Relaxed structures: InN

Films of InN with (110) faces were cut to different thicknesses. Each has the bulk's composition, and bare surfaces. The in-plane lattice was held at the bulk's, and all atoms relaxed.

The (110) surface of InN (F-43m), 5.3 Å film, relaxed in PBEsol (VASP):
6
Lattice="4.9889 0 0 0 3.5277 0 0 0 16.5277" pbc="T T F"
N 1.308 0 6.441
In 2.351 1.764 6.655
In 0.069 0 8.264
N 3.839 1.764 8.264
In 2.351 1.764 9.873
N 1.308 0 10.087

The (110) surface of InN (F-43m), 8.8 Å film, relaxed in PBEsol (VASP):
10
Lattice="4.9889 0 0 0 3.5277 0 0 0 20.0554" pbc="T T F"
N 1.279 0 6.444
In 2.313 1.764 6.699
In 0.043 0 8.226
N 3.805 1.764 8.251
N 1.288 0 10.028
In 2.54 1.764 10.028
In 0.043 0 11.829
N 3.805 1.764 11.804
In 2.313 1.764 13.357
N 1.279 0 13.612
